Relaxed structures: MgZn5CdO7

In MgZn5CdO7, every O atom was replaced by S, Se or Te. Each began in the structure of MgZn5CdO7, and the atoms and the lattice relaxed within its symmetry.

MgZn5CdO7 (Cm), relaxed in HSE06 (our DFT code):
{"group": "Cm", "cell": {"a": 23.518, "b": 3.272, "c": 4.619, "beta": 101.32}, "sites": [["Cd", "2a", 0.0715, 0.5, 0.5662], ["Mg", "2a", 0.4953, 0.5, 0.0002], ["O", "2a", 0.0707, 0, 0.8767], ["O", "2a", 0.1506, 0.5, 0.39], ["O", "2a", 0.2165, 0, 0.9595], ["O", "2a", 0.2875, 0.5, 0.5301], ["O", "2a", 0.3556, 0, 0.0987], ["O", "2a", 0.427, 0.5, 0.673], ["O", "2a", 0.4922, 0, 0.231], ["Zn", "2a", 0.1471, 0, 0.145], ["Zn", "2a", 0.2184, 0.5, 0.717], ["Zn", "2a", 0.2862, 0, 0.2836], ["Zn", "2a", 0.3568, 0.5, 0.8537], ["Zn", "2a", 0.4246, 0, 0.4252]]}

MgZn5CdO7 (Cm), relaxed in r2SCAN+rVV10 (our DFT code):
{"group": "Cm", "cell": {"a": 23.414, "b": 3.252, "c": 4.583, "beta": 101.26}, "sites": [["Cd", "2a", 0.0719, 0.5, 0.5798], ["Mg", "2a", 0.495, 0.5, 0.9898], ["O", "2a", 0.0708, 0, 0.2608], ["O", "2a", 0.1515, 0.5, 0.9136], ["O", "2a", 0.2167, 0, 0.4744], ["O", "2a", 0.2876, 0.5, 0.0456], ["O", "2a", 0.3552, 0, 0.6124], ["O", "2a", 0.4266, 0.5, 0.1805], ["O", "2a", 0.4916, 0, 0.7515], ["Zn", "2a", 0.1475, 0, 0.1513], ["Zn", "2a", 0.2189, 0.5, 0.72], ["Zn", "2a", 0.2861, 0, 0.2882], ["Zn", "2a", 0.3567, 0.5, 0.8593], ["Zn", "2a", 0.4241, 0, 0.4226]]}

MgZn5CdO7 (Cm), relaxed in LDA (SIESTA):
{"group": "Cm", "cell": {"a": 23.234, "b": 3.23, "c": 4.517, "beta": 101.18}, "sites": [["Cd", "2a", 0.0724, 0.5, 0.584], ["Mg", "2a", 0.4949, 0.5, 0.9927], ["O", "2a", 0.0716, 0, 0.2641], ["O", "2a", 0.1521, 0.5, 0.9154], ["O", "2a", 0.2171, 0, 0.4746], ["O", "2a", 0.2875, 0.5, 0.0448], ["O", "2a", 0.3548, 0, 0.6117], ["O", "2a", 0.4254, 0.5, 0.1808], ["O", "2a", 0.4914, 0, 0.7487], ["Zn", "2a", 0.1479, 0, 0.1519], ["Zn", "2a", 0.2191, 0.5, 0.7179], ["Zn", "2a", 0.286, 0, 0.2853], ["Zn", "2a", 0.3563, 0.5, 0.8563], ["Zn", "2a", 0.4235, 0, 0.4217]]}

MgZn5CdS7 (Cm), relaxed in PBEsol (our DFT code):
{"group": "Cm", "cell": {"a": 27.76, "b": 3.851, "c": 5.438, "beta": 101.27}, "sites": [["Cd", "2a", 0.0738, 0.5, 0.5782], ["Mg", "2a", 0.4965, 0.5, 0.9964], ["S", "2a", 0.0751, 0, 0.2877], ["S", "2a", 0.15, 0.5, 0.9106], ["S", "2a", 0.217, 0, 0.4748], ["S", "2a", 0.2862, 0.5, 0.0437], ["S", "2a", 0.3546, 0, 0.6124], ["S", "2a", 0.4231, 0.5, 0.1817], ["S", "2a", 0.4939, 0, 0.7279], ["Zn", "2a", 0.1487, 0, 0.1497], ["Zn", "2a", 0.2177, 0.5, 0.7191], ["Zn", "2a", 0.2858, 0, 0.2882], ["Zn", "2a", 0.3548, 0.5, 0.857], ["Zn", "2a", 0.4228, 0, 0.4227]]}

MgZn5CdS7 (Cm), relaxed in r2SCAN (our DFT code):
{"group": "Cm", "cell": {"a": 27.917, "b": 3.875, "c": 5.472, "beta": 101.27}, "sites": [["Cd", "2a", 0.0737, 0.5, 0.578], ["Mg", "2a", 0.4963, 0.5, 0.995], ["S", "2a", 0.0746, 0, 0.2854], ["S", "2a", 0.1501, 0.5, 0.9109], ["S", "2a", 0.2169, 0, 0.4748], ["S", "2a", 0.2863, 0.5, 0.0438], ["S", "2a", 0.3547, 0, 0.6123], ["S", "2a", 0.4235, 0.5, 0.1815], ["S", "2a", 0.4938, 0, 0.7301], ["Zn", "2a", 0.1485, 0, 0.1497], ["Zn", "2a", 0.2178, 0.5, 0.7195], ["Zn", "2a", 0.2858, 0, 0.2885], ["Zn", "2a", 0.355, 0.5, 0.8576], ["Zn", "2a", 0.4229, 0, 0.4228]]}

MgZn5CdS7 (Cm), relaxed in r2SCAN+rVV10 (our DFT code):
{"group": "Cm", "cell": {"a": 27.823, "b": 3.859, "c": 5.449, "beta": 101.25}, "sites": [["Cd", "2a", 0.0737, 0.5, 0.5789], ["Mg", "2a", 0.4963, 0.5, 0.9957], ["S", "2a", 0.0746, 0, 0.2853], ["S", "2a", 0.1503, 0.5, 0.911], ["S", "2a", 0.2169, 0, 0.4749], ["S", "2a", 0.2863, 0.5, 0.0438], ["S", "2a", 0.3546, 0, 0.6122], ["S", "2a", 0.4234, 0.5, 0.1813], ["S", "2a", 0.4937, 0, 0.7297], ["Zn", "2a", 0.1486, 0, 0.15], ["Zn", "2a", 0.2179, 0.5, 0.7193], ["Zn", "2a", 0.2858, 0, 0.2882], ["Zn", "2a", 0.355, 0.5, 0.8572], ["Zn", "2a", 0.4228, 0, 0.4225]]}

MgZn5CdSe7 (Cm), relaxed in PBEsol (our DFT code):
{"group": "Cm", "cell": {"a": 29.141, "b": 4.048, "c": 5.716, "beta": 101.28}, "sites": [["Cd", "2a", 0.0737, 0.5, 0.5767], ["Mg", "2a", 0.4968, 0.5, 0.996], ["Se", "2a", 0.0751, 0, 0.2911], ["Se", "2a", 0.1494, 0.5, 0.9097], ["Se", "2a", 0.2168, 0, 0.4747], ["Se", "2a", 0.286, 0.5, 0.0434], ["Se", "2a", 0.3548, 0, 0.6125], ["Se", "2a", 0.4233, 0.5, 0.1816], ["Se", "2a", 0.4944, 0, 0.7273], ["Zn", "2a", 0.1486, 0, 0.1494], ["Zn", "2a", 0.2174, 0.5, 0.7192], ["Zn", "2a", 0.2858, 0, 0.2884], ["Zn", "2a", 0.3549, 0.5, 0.8573], ["Zn", "2a", 0.423, 0, 0.4227]]}

MgZn5CdSe7 (Cm), relaxed in r2SCAN (our DFT code):
{"group": "Cm", "cell": {"a": 29.293, "b": 4.071, "c": 5.749, "beta": 101.28}, "sites": [["Cd", "2a", 0.0737, 0.5, 0.5765], ["Mg", "2a", 0.4967, 0.5, 0.9947], ["Se", "2a", 0.0746, 0, 0.2891], ["Se", "2a", 0.1495, 0.5, 0.9099], ["Se", "2a", 0.2167, 0, 0.4746], ["Se", "2a", 0.2862, 0.5, 0.0435], ["Se", "2a", 0.3548, 0, 0.6124], ["Se", "2a", 0.4237, 0.5, 0.1814], ["Se", "2a", 0.4943, 0, 0.7296], ["Zn", "2a", 0.1483, 0, 0.1494], ["Zn", "2a", 0.2175, 0.5, 0.7195], ["Zn", "2a", 0.2858, 0, 0.2887], ["Zn", "2a", 0.3551, 0.5, 0.8579], ["Zn", "2a", 0.4231, 0, 0.4228]]}

MgZn5CdSe7 (Cm), relaxed in r2SCAN+rVV10 (our DFT code):
{"group": "Cm", "cell": {"a": 29.175, "b": 4.052, "c": 5.722, "beta": 101.27}, "sites": [["Cd", "2a", 0.0737, 0.5, 0.5775], ["Mg", "2a", 0.4967, 0.5, 0.9954], ["Se", "2a", 0.0747, 0, 0.2889], ["Se", "2a", 0.1497, 0.5, 0.91], ["Se", "2a", 0.2168, 0, 0.4747], ["Se", "2a", 0.2862, 0.5, 0.0435], ["Se", "2a", 0.3547, 0, 0.6123], ["Se", "2a", 0.4236, 0.5, 0.1811], ["Se", "2a", 0.4942, 0, 0.7291], ["Zn", "2a", 0.1484, 0, 0.1497], ["Zn", "2a", 0.2176, 0.5, 0.7193], ["Zn", "2a", 0.2858, 0, 0.2884], ["Zn", "2a", 0.355, 0.5, 0.8575], ["Zn", "2a", 0.423, 0, 0.4225]]}

MgZn5CdSe7 (Cm), relaxed in LDA (SIESTA):
{"group": "Cm", "cell": {"a": 28.808, "b": 4.013, "c": 5.65, "beta": 101.3}, "sites": [["Cd", "2a", 0.0748, 0.5, 0.572], ["Mg", "2a", 0.4956, 0.5, 0.9943], ["Se", "2a", 0.0748, 0, 0.8586], ["Se", "2a", 0.1502, 0.5, 0.3886], ["Se", "2a", 0.2168, 0, 0.9595], ["Se", "2a", 0.286, 0.5, 0.5286], ["Se", "2a", 0.3547, 0, 0.0972], ["Se", "2a", 0.4223, 0.5, 0.6606], ["Se", "2a", 0.4952, 0, 0.2627], ["Zn", "2a", 0.1481, 0, 0.1477], ["Zn", "2a", 0.2176, 0.5, 0.7185], ["Zn", "2a", 0.2858, 0, 0.2851], ["Zn", "2a", 0.3546, 0.5, 0.8545], ["Zn", "2a", 0.4236, 0, 0.4221]]}

MgZn5CdTe7 (Cm), relaxed in HSE06 (our DFT code):
{"group": "Cm", "cell": {"a": 31.677, "b": 4.411, "c": 6.234, "beta": 101.33}, "sites": [["Cd", "2a", 0.0736, 0.5, 0.5748], ["Mg", "2a", 0.4974, 0.5, 0.9964], ["Te", "2a", 0.0749, 0, 0.298], ["Te", "2a", 0.1484, 0.5, 0.9073], ["Te", "2a", 0.2164, 0, 0.4735], ["Te", "2a", 0.2859, 0.5, 0.0424], ["Te", "2a", 0.3551, 0, 0.612], ["Te", "2a", 0.4238, 0.5, 0.1814], ["Te", "2a", 0.4953, 0, 0.729], ["Zn", "2a", 0.1479, 0, 0.1481], ["Zn", "2a", 0.2168, 0.5, 0.7186], ["Zn", "2a", 0.2858, 0, 0.2882], ["Zn", "2a", 0.3551, 0.5, 0.8572], ["Zn", "2a", 0.4236, 0, 0.4231]]}

MgZn5CdTe7 (Cm), relaxed in PBEsol (our DFT code):
{"group": "Cm", "cell": {"a": 31.357, "b": 4.363, "c": 6.151, "beta": 101.28}, "sites": [["Cd", "2a", 0.0739, 0.5, 0.5762], ["Mg", "2a", 0.4974, 0.5, 0.9975], ["Te", "2a", 0.0758, 0, 0.298], ["Te", "2a", 0.1488, 0.5, 0.9084], ["Te", "2a", 0.2168, 0, 0.4745], ["Te", "2a", 0.2857, 0.5, 0.0428], ["Te", "2a", 0.3548, 0, 0.6124], ["Te", "2a", 0.423, 0.5, 0.1813], ["Te", "2a", 0.495, 0, 0.7242], ["Zn", "2a", 0.1486, 0, 0.1489], ["Zn", "2a", 0.217, 0.5, 0.7187], ["Zn", "2a", 0.2858, 0, 0.2882], ["Zn", "2a", 0.3546, 0.5, 0.8566], ["Zn", "2a", 0.4229, 0, 0.4223]]}

MgZn5CdTe7 (Cm), relaxed in r2SCAN (our DFT code):
{"group": "Cm", "cell": {"a": 31.591, "b": 4.396, "c": 6.202, "beta": 101.29}, "sites": [["Cd", "2a", 0.0738, 0.5, 0.5759], ["Mg", "2a", 0.4973, 0.5, 0.9961], ["Te", "2a", 0.0753, 0, 0.2962], ["Te", "2a", 0.1489, 0.5, 0.9085], ["Te", "2a", 0.2166, 0, 0.4743], ["Te", "2a", 0.2859, 0.5, 0.0428], ["Te", "2a", 0.3548, 0, 0.6123], ["Te", "2a", 0.4234, 0.5, 0.1812], ["Te", "2a", 0.4949, 0, 0.7264], ["Zn", "2a", 0.1483, 0, 0.1489], ["Zn", "2a", 0.2171, 0.5, 0.7191], ["Zn", "2a", 0.2858, 0, 0.2886], ["Zn", "2a", 0.3548, 0.5, 0.8573], ["Zn", "2a", 0.4231, 0, 0.4225]]}

MgZn5CdTe7 (Cm), relaxed in r2SCAN+rVV10 (our DFT code):
{"group": "Cm", "cell": {"a": 31.437, "b": 4.372, "c": 6.167, "beta": 101.27}, "sites": [["Cd", "2a", 0.0739, 0.5, 0.5769], ["Mg", "2a", 0.4973, 0.5, 0.9969], ["Te", "2a", 0.0754, 0, 0.2962], ["Te", "2a", 0.149, 0.5, 0.9086], ["Te", "2a", 0.2167, 0, 0.4745], ["Te", "2a", 0.2859, 0.5, 0.0429], ["Te", "2a", 0.3547, 0, 0.6122], ["Te", "2a", 0.4233, 0.5, 0.1809], ["Te", "2a", 0.4948, 0, 0.7258], ["Zn", "2a", 0.1485, 0, 0.1491], ["Zn", "2a", 0.2171, 0.5, 0.7189], ["Zn", "2a", 0.2857, 0, 0.2882], ["Zn", "2a", 0.3547, 0.5, 0.8568], ["Zn", "2a", 0.4229, 0, 0.4221]]}
